Relaxed structures: NiSi

The outermost plane of Si on both faces of a (100) film of NiSi was replaced by Al or Ge. The film has 12 atoms in its cell. They relaxed, at the in-plane lattice that an earlier step gave it.

A (100) film of NiSi, about 8 Å thick, with Al for the outermost Si, relaxed in PBEsol (VASP):
12
Lattice="3.3544 0 0 0 5.5064 0 0 0 19.6683" pbc="T T F"
Al 2.516 4.828 6.419
Ni 2.516 1.702 7.243
Ni 0.839 3.588 7.462
Si 0.839 0.496 8.102
Si 2.516 3.213 8.963
Ni 2.516 0.994 9.798
Ni 0.839 4.513 9.871
Si 0.839 2.293 10.705
Si 2.516 5.01 11.567
Ni 2.516 1.918 12.207
Ni 0.839 3.805 12.425
Al 0.839 0.679 13.25

A (100) film of NiSi, about 8 Å thick, with Ge for the outermost Si, relaxed in PBEsol (VASP):
12
Lattice="3.3544 0 0 0 5.5064 0 0 0 19.6683" pbc="T T F"
Ge 2.516 4.941 6.28
Ni 2.516 1.699 7.245
Ni 0.839 3.667 7.409
Si 0.839 0.471 8.1
Si 2.516 3.219 8.933
Ni 2.516 0.993 9.779
Ni 0.839 4.513 9.889
Si 0.839 2.287 10.735
Si 2.516 5.035 11.568
Ni 2.516 1.839 12.259
Ni 0.839 3.808 12.423
Ge 0.839 0.565 13.388
